Relaxed structures: In3Ga2AlN6

In In3Ga2AlN6, one N atom in 18 (next to 3 Ga and 1 In) was replaced by C or S. All runs used one cell of 36 atoms, in which the atoms and the lattice relaxed.

In3Ga2AlN6 (Cm), relaxed in PBE (Quantum ESPRESSO):
{"group": "Cm", "cell": {"a": 12.422, "b": 3.366, "c": 8.069, "beta": 105.01}, "sites": [["Al", "2a", 0.0531, 0.5, 0.1009], ["Ga", "2a", 0.2796, 0, 0.0522], ["Ga", "2a", 0.3892, 0.5, 0.7904], ["In", "2a", 0.1104, 0.5, 0.7336], ["In", "2a", 0.2236, 0, 0.4381], ["In", "2a", 0.4452, 0.5, 0.3803], ["N", "2a", 0.0975, 0, 0.5711], ["N", "2a", 0.1433, 0, 0.1562], ["N", "2a", 0.2712, 0.5, 0.9175], ["N", "2a", 0.3276, 0.5, 0.5364], ["N", "2a", 0.4316, 0, 0.211], ["N", "2a", 0.4777, 0, 0.8624]]}

C substituting for N (next to 3 Ga and 1 In) in In3Ga2AlN6 (Cm), 1 in 18, spin-polarized, relaxed in PBE (Quantum ESPRESSO):
36
Lattice="-6.2255 -5.0695 0.0175 6.2255 -5.0695 -0.0175 -2.129 0 7.7986" pbc="T T T"
Ga 3.337 -6.777 0.381
Ga -2.858 -5.07 0.418
Ga 3.337 -3.362 0.381
Al 0.444 -8.449 0.783
Al 0.45 -5.07 0.799
Al 0.444 -1.69 0.783
N 1.428 -6.776 1.235
N -4.776 -5.07 1.232
N 1.428 -3.363 1.235
N -1.3 -8.438 1.644
N -1.3 -1.701 1.644
N -1.299 -5.07 1.661
In 4.74 -5.07 2.922
In -1.499 -6.76 2.967
In -1.499 -3.379 2.967
In 1.855 -6.756 3.414
In -4.371 -5.07 3.427
In 1.855 -3.383 3.414
N 2.964 -5.07 4.138
N -3.285 -6.759 4.192
N -3.285 -3.38 4.192
N 0.005 -6.756 4.456
N -6.222 -5.07 4.459
N 0.005 -3.383 4.456
In -0.18 -8.453 5.713
In -0.22 -5.07 5.719
In -0.18 -1.686 5.713
Ga 3.164 -5.07 6.132
Ga -3.062 -6.768 6.179
Ga -3.062 -3.371 6.179
N -2.087 -8.44 6.715
N -2.124 -5.07 6.735
N -2.087 -1.699 6.715
N -4.798 -6.737 7.169
C 1.45 -5.07 7.162
N -4.798 -3.402 7.169

S substituting for N (next to 3 Ga and 1 In) in In3Ga2AlN6 (Cm), 1 in 18, relaxed in PBE (Quantum ESPRESSO):
36
Lattice="-6.2802 -5.1155 0.0128 6.2802 -5.1155 -0.0128 -2.1418 0 7.8953" pbc="T T T"
Ga -2.883 -5.115 0.439
Ga 3.334 -7.055 0.566
Ga 3.334 -3.176 0.566
Al 0.44 -8.538 0.793
Al 0.451 -5.115 0.809
Al 0.44 -1.693 0.793
N -4.833 -5.115 1.248
N 1.444 -6.854 1.26
N 1.444 -3.377 1.26
N -1.308 -8.502 1.662
N -1.299 -5.115 1.679
N -1.308 -1.728 1.662
In 4.816 -5.115 2.94
In -1.52 -6.823 3.002
In -1.52 -3.408 3.002
In 1.878 -6.822 3.487
In -4.412 -5.115 3.486
In 1.878 -3.409 3.487
N 3.025 -5.115 4.154
N -3.313 -6.817 4.268
N -3.313 -3.414 4.268
N -0.001 -6.839 4.476
N -6.29 -5.115 4.527
N -0.001 -3.392 4.476
In -0.458 -5.115 5.586
In -0.14 -8.51 5.773
In -0.14 -1.72 5.773
Ga 3.49 -5.115 6.058
Ga -3.096 -6.836 6.265
Ga -3.096 -3.395 6.265
N -2.071 -8.514 6.798
N -2.176 -5.115 6.843
N -2.071 -1.717 6.798
S 1.425 -5.115 7.183
N -4.836 -6.78 7.264
N -4.836 -3.451 7.264
